Relaxed structures: La2Pt4ZnGa3

One point defect at a time was put into La2Pt4ZnGa3: La-on-Ga antisite (5-fold site); Pt vacancy (site 2 of 3); Pt vacancy (site 3 of 3). The perfect cell has 30 atoms. Its lattice was held, and the atoms relaxed.

La2Pt4ZnGa3 (P-4m2), relaxed in r2SCAN:
{"group": "P-4m2", "cell": {"a": 4.277, "c": 10.623}, "sites": [["Ga", "1d", 0, 0, 0.5], ["Ga", "2g", 0, 0.5, 0.1276], ["La", "2g", 0, 0.5, 0.7468], ["Pt", "1a", 0, 0, 0], ["Pt", "1b", 0.5, 0.5, 0], ["Pt", "2g", 0, 0.5, 0.3649], ["Zn", "1c", 0.5, 0.5, 0.5]]}

La2Pt4ZnGa3 (P-4m2), relaxed in PBEsol:
{"group": "P-4m2", "cell": {"a": 4.179, "c": 10.833}, "sites": [["Ga", "1d", 0, 0, 0.5], ["Ga", "2g", 0, 0.5, 0.131], ["La", "2g", 0, 0.5, 0.7447], ["Pt", "1a", 0, 0, 0], ["Pt", "1b", 0.5, 0.5, 0], ["Pt", "2g", 0, 0.5, 0.3621], ["Zn", "1c", 0.5, 0.5, 0.5]]}

A neutral La-on-Ga antisite (5-fold site) in La2Pt4ZnGa3 (P-4m2), 30-atom cell, relaxed in r2SCAN:
30
Lattice="4.2772 4.2772 0 -8.5544 4.2772 0 0 0 10.6228" pbc="T T T"
Pt -2.26 2.121 0.147
Pt -6.294 6.433 0.147
Pt 0.019 4.386 0.162
Pt -4.296 8.445 0.162
Ga -6.396 4.26 1.359
Ga -2.159 4.294 1.359
Ga 2.139 4.277 1.529
La 0 2.139 2.683
La -4.298 2.158 2.728
La -4.256 6.396 2.728
Pt -6.38 4.24 3.845
Pt -2.174 4.315 3.845
Pt 2.139 4.277 4.026
Zn -2.266 2.222 5.291
Ga -4.277 4.277 5.304
Ga -0.081 4.395 5.292
Zn -6.289 6.332 5.291
Zn -2.139 6.416 5.3
Ga -4.196 8.436 5.292
Pt 0 2.139 6.377
Pt -4.339 2.193 6.772
Pt -4.215 6.362 6.772
La 2.139 4.277 7.671
La -6.311 4.19 7.926
La -2.243 4.364 7.926
La 0 2.139 9.133
Ga 0.032 6.366 9.239
Ga -4.309 6.466 9.239
Pt -4.277 4.277 10.581
Pt -2.139 6.416 10.594

A neutral La-on-Ga antisite (5-fold site) in La2Pt4ZnGa3 (P-4m2), 30-atom cell, relaxed in PBEsol:
30
Lattice="4.1794 4.1794 0 -8.3587 4.1794 0 0 0 10.8327" pbc="T T T"
Pt -2.152 2.066 0.149
Pt -6.206 6.292 0.149
Pt 0.022 4.235 0.158
Pt -4.201 8.303 0.158
Ga -6.241 4.155 1.421
Ga -2.118 4.203 1.421
Ga 2.09 4.179 1.594
La -4.195 2.099 2.778
La 0 2.09 2.752
La -4.164 6.26 2.778
Pt -6.224 4.142 3.892
Pt -2.134 4.217 3.892
Pt 2.09 4.179 4.077
Zn -2.242 2.174 5.392
Ga -4.179 4.179 5.421
Ga -0.086 4.32 5.389
Zn -6.116 6.185 5.392
Zn -2.09 6.269 5.41
Ga -4.094 8.218 5.389
Pt 0 2.09 6.481
Pt -4.25 2.151 6.96
Pt -4.109 6.208 6.96
La 2.09 4.179 7.81
La -6.181 4.099 8.09
La -2.178 4.26 8.09
La 0 2.09 9.199
Ga 0.059 6.2 9.423
Ga -4.239 6.338 9.423
Pt -4.179 4.179 10.803
Pt -2.09 6.269 10.81

A neutral Pt vacancy (site 2 of 3) in La2Pt4ZnGa3 (P-4m2), 30-atom cell, relaxed in r2SCAN:
{"group": "C222", "cell": {"a": 6.049, "b": 18.147, "c": 10.623}, "sites": [["Ga", "2d", 0, 0, 0.5], ["Ga", "4h", 0, 0.3406, 0.5], ["Ga", "4k", 0.25, 0.25, 0.1386], ["Ga", "8l", 0.2253, 0.4184, 0.8916], ["La", "4k", 0.25, 0.25, 0.7374], ["La", "8l", 0.2373, 0.0836, 0.2426], ["Pt", "2a", 0, 0, 0], ["Pt", "4g", 0, 0.1667, 0], ["Pt", "4g", 0, 0.3238, 0], ["Pt", "4k", 0.25, 0.25, 0.3792], ["Pt", "8l", 0.2429, 0.4205, 0.6486], ["Zn", "2c", 0, 0.5, 0.5], ["Zn", "4h", 0, 0.1568, 0.5]]}

A neutral Pt vacancy (site 2 of 3) in La2Pt4ZnGa3 (P-4m2), 30-atom cell, relaxed in PBEsol:
{"group": "C222", "cell": {"a": 5.91, "b": 17.731, "c": 10.833}, "sites": [["Ga", "2d", 0, 0, 0.5], ["Ga", "4h", 0, 0.3395, 0.5], ["Ga", "4k", 0.25, 0.25, 0.1395], ["Ga", "8l", 0.2168, 0.4214, 0.8897], ["La", "4k", 0.25, 0.25, 0.7381], ["La", "8l", 0.2315, 0.0839, 0.2454], ["Pt", "2a", 0, 0, 0], ["Pt", "4g", 0, 0.1652, 0], ["Pt", "4g", 0, 0.3239, 0], ["Pt", "4k", 0.25, 0.25, 0.3741], ["Pt", "8l", 0.2406, 0.42, 0.651], ["Zn", "2c", 0, 0.5, 0.5], ["Zn", "4h", 0, 0.1574, 0.5]]}

A neutral Pt vacancy (site 3 of 3) in La2Pt4ZnGa3 (P-4m2), 30-atom cell, relaxed in r2SCAN:
29
Lattice="4.2772 4.2772 0 -8.5544 4.2772 0 0 0 10.6228" pbc="T T T"
Pt -2.188 2.183 0.007
Pt -0.039 4.331 0.005
Pt -6.366 6.371 0.007
Pt -4.238 8.501 0.005
Ga 2.139 4.277 1.307
Ga -6.377 4.219 1.393
Ga -2.177 4.336 1.393
La 0 2.139 2.549
La -4.215 2.11 2.754
La -4.339 6.444 2.754
Pt -6.413 4.296 3.926
Pt -2.142 4.258 3.926
Pt 2.139 4.277 3.863
Ga -0.015 0.148 5.328
Ga 0.015 4.13 5.328
Zn -1.887 2.117 5.366
Zn 1.887 2.161 5.366
Ga -4.277 4.277 5.374
Zn -2.139 6.416 5.362
Pt 0.113 6.31 6.642
Pt -4.39 6.522 6.642
La -6.401 4.269 7.899
La -2.153 4.285 7.899
La 2.139 4.277 7.993
Ga -4.289 2.152 9.178
Ga -4.266 6.402 9.178
Ga 0 2.139 9.348
Pt -4.277 4.277 10.584
Pt -2.139 6.416 10.564

A neutral Pt vacancy (site 3 of 3) in La2Pt4ZnGa3 (P-4m2), 30-atom cell, relaxed in PBEsol:
29
Lattice="4.1794 4.1794 0 -8.3587 4.1794 0 0 0 10.8327" pbc="T T T"
Ga -6.25 4.148 1.439
Ga -2.109 4.211 1.439
Ga 2.09 4.179 1.386
La 0 2.09 2.659
La -4.141 2.072 2.803
La -4.217 6.286 2.803
Pt 2.09 4.179 3.922
Pt -6.272 4.2 3.966
Pt -2.087 4.158 3.966
Ga -0.015 0.134 5.455
Zn -1.88 2.072 5.487
Zn 1.88 2.107 5.487
Ga 0.015 4.045 5.455
Ga -4.179 4.179 5.47
Zn -2.09 6.269 5.456
Pt 0.085 6.18 6.834
Pt -4.264 6.358 6.834
La -6.243 4.166 8.044
La -2.115 4.193 8.044
La 2.09 4.179 8.11
Ga 0 2.09 9.387
Ga -4.177 6.272 9.361
Ga -0.003 6.266 9.361
Pt -2.104 2.112 10.824
Pt -4.179 4.179 10.81
Pt -0.02 4.192 10.824
Pt -6.255 6.246 10.824
Pt -2.09 6.269 10.802
Pt -4.16 8.346 10.824
